Relaxed structures: WS2

In a sheet of WS2, one S atom in 24 was replaced by P or Se. All runs used one cell of 36 atoms, in which the atoms and the in-plane lattice relaxed.

Se substituting for S in a sheet of WS2, 1 in 24, relaxed in PBE (GPAW):
36
Lattice="0 11.0532 0 -9.5723 -5.5266 0 0 0 16.1454" pbc="T T F"
S -6.385 -3.683 6.498
S -7.977 -0.925 6.498
S -4.783 -0.919 6.49
S -1.593 -0.919 6.498
S -6.382 1.842 6.487
S -3.187 1.843 6.498
S 0 1.842 6.542
S -7.98 4.608 6.498
S -4.79 4.607 6.49
S -1.595 4.602 6.498
S -3.191 7.369 6.487
S 0 7.365 6.49
W -7.961 -2.754 8.083
W -6.379 0.003 8.06
W -3.192 -0.001 8.067
W -7.976 2.76 8.06
W -4.79 2.764 8.06
W -1.612 2.773 8.083
W -6.381 5.526 8.067
W -3.193 5.529 8.06
W 0 5.528 8.067
W -4.783 8.291 8.06
W -1.596 8.286 8.06
W 0 11.034 8.083
S -7.969 -0.904 9.64
S -4.787 -0.922 9.633
S -6.382 1.842 9.631
S -3.209 1.841 9.64
S -7.967 4.59 9.64
S -4.785 4.605 9.633
S -1.604 4.622 9.64
S -6.363 7.368 9.64
S -3.191 7.369 9.631
S 0 7.37 9.633
S -1.606 10.116 9.64
Se 0 1.842 9.824
